Computed properties of FeNi7 (P-6m2)

This crystal was built from PdNi7 (P-6m2) by replacing Pd by Fe.

PBEsol: plane-wave DFT, gave the structure
HSE06: hybrid DFT, relaxed for itself
MACE-MPA-0: machine-learned potential, relaxed for itself
r2SCAN: meta-GGA DFT, relaxed for itself

Computing times, on virtual CPUs of a shared AMD EPYC server
Method | k-points | One run
PBEsol | 9×9×10 | 2 min on 1 CPU
r2SCAN | 9×9×10 | 2 min on 1 CPU
HISS | 7×7×8 | 1.8 min on 12 CPUs
HSE06 | 7×7×8 | 3.8 min on 12 CPUs
MACE-MPA-0 | n/a | under 1 s on 1 CPU
PBEsol+DMFT (w2dynamics) | 12×12×12 | not given
One run is the wall time to compute the 8-atom cell from scratch, at fixed geometry with those k-points, plus any analysis of its bands, orbitals and charges, which differs between methods. DMFT's k-points and times are for primitive cells, which can have fewer atoms, and one run covers its bands and all the iterations of its loop.

HSE06 tends to make a metal's bands too wide and its moments too large, so a GGA is often nearer to measurement. The density of states is a broadened average over interpolated bands, and can be 20% or more from the value at the Fermi level itself. Bulk FeNi7 was computed with parallel spins. At its relaxed geometry under PBEsol, one antiparallel start ends about 40 meV per magnetic atom higher, and no other order was tried.

data_FeNi7
_symmetry_space_group_name_H-M 'P-6m2'
_symmetry_Int_Tables_number 187
_cell_length_a 4.919
_cell_length_b 4.919
_cell_length_c 4.009
_cell_angle_alpha 90
_cell_angle_beta 90
_cell_angle_gamma 120
loop_
_atom_site_label
_atom_site_fract_x
_atom_site_fract_y
_atom_site_fract_z
Ni1 0.6667 0.3333 0
Ni2 0.1679 0.3359 0
Ni3 0.5006 0.0013 0.5
Fe1 0 0 0.5

Property | Method and value
Formation energy (eV/atom) | PBEsol gives −0.018, HSE06 gives −0.085, MACE-MPA-0 gives −0.026, r2SCAN gives −0.023
Spin moment per atom (μB) | PBEsol gives 0.88, HSE06 gives 1.05, r2SCAN gives 1.03
Volume per atom (Å³) | PBEsol gives 10.50, HSE06 gives 11.09, MACE-MPA-0 gives 11.01, r2SCAN gives 10.70
Bulk modulus (GPa) | MACE-MPA-0 gives 204
Density of states at E_F (states/eV per atom) | PBEsol gives 1.41, HSE06 gives 0.29, r2SCAN gives 1.23

It has no band gap in PBEsol, and the states at the Fermi level are mainly Ni d. It has none in HISS or HSE06 either. Dynamical mean-field theory (PBEsol+DMFT in w2dynamics; U = 6.6 eV and J = 0.82 eV on Fe d; U = 8.5 eV and J = 0.93 eV on Ni d) describes the paramagnet at 600 K. Such results depend on U and J. The paramagnet is a metal whose carriers scatter off the localised d electrons of Fe, so no mass enhancement is given. It has unscreened d moments of up to 2.6 μB.

At 0 K, MACE-MPA-0 finds no imaginary vibration in a supercell of 64 atoms.